Tetragonal Y2ScCu3 from first principles

The starting structure is a calculated one from the Alexandria database (agm003436431).

Structure relaxed by r2SCAN in our DFT code. Relaxed separately: the hybrid HSE06 (our DFT code).

Computing times, on virtual CPUs of a shared AMD EPYC server
Method | k-points | One run
r2SCAN (our DFT code) | 12×12×4 | 62 s on 1 CPU
r2SCAN+SOC (our DFT code) | 12×12×4 | 85 s on 2 CPUs
HSE06 (our DFT code) | 10×10×3 | 47 s on 4 CPUs
One run is the wall time to compute the 6-atom cell from scratch, at fixed geometry with those k-points, plus any analysis of its bands, orbitals and charges, which differs between methods.

The plasma energy is the unscreened one, from the bands' slopes on the Fermi surface, which was sampled on a fine grid of its own, and not on the k-mesh. It is not the plasmon's energy, which is shifted by transitions between bands. Among metals that have been measured, Drude fits to optical data mostly come within 10% of such values for simple and noble metals. They are up to about 40% lower for transition metals and their compounds, and lower still for strongly correlated ones. The mean over directions is a root mean square. The product ρλ of resistivity and mean free path follows from the Fermi surface alone, which was sampled on a fine grid of its own, and not on the k-mesh. It assumes one mean free path λ for all electrons, and gives neither ρ nor λ by itself. The smaller it is, the less resistivity a thin film's or wire's surfaces add. As a guide to real films it is rough: among metals that have been measured, fits to resistivity against thickness match it for some, and are larger for most, at times tenfold. The mean over directions is a harmonic one. HSE06 tends to make a metal's bands too wide and its moments too large, so a GGA is often nearer to measurement.

data_Y2ScCu3
_symmetry_space_group_name_H-M 'P4/mmm'
_symmetry_Int_Tables_number 123
_cell_length_a 3.388
_cell_length_b 3.388
_cell_length_c 10.158
_cell_angle_alpha 90
_cell_angle_beta 90
_cell_angle_gamma 90
loop_
_atom_site_label
_atom_site_fract_x
_atom_site_fract_y
_atom_site_fract_z
Sc1 0 0 0
Cu1 0.5 0.5 0.5
Cu2 0.5 0.5 0.1433
Y1 0 0 0.3266

Property | r2SCAN | HSE06
Formation energy (eV/atom) | −0.249 | −0.249
Volume per atom (Å³) | 19.43 | 19.99
Drude plasma energy (mean over directions), in eV | 5.06 | n/a
Resistivity times mean free path, ρλ (mean over directions), in 10⁻¹⁶ Ω m² | 11.2 | n/a

It has no band gap in r2SCAN. It has none in HSE06 either.

At 0 K, PBEsol in our DFT code finds an imaginary vibration in a supercell of 192 atoms, which may only come from too few k-points, though PBEsol in the program VASP finds no imaginary vibration at the zone centre.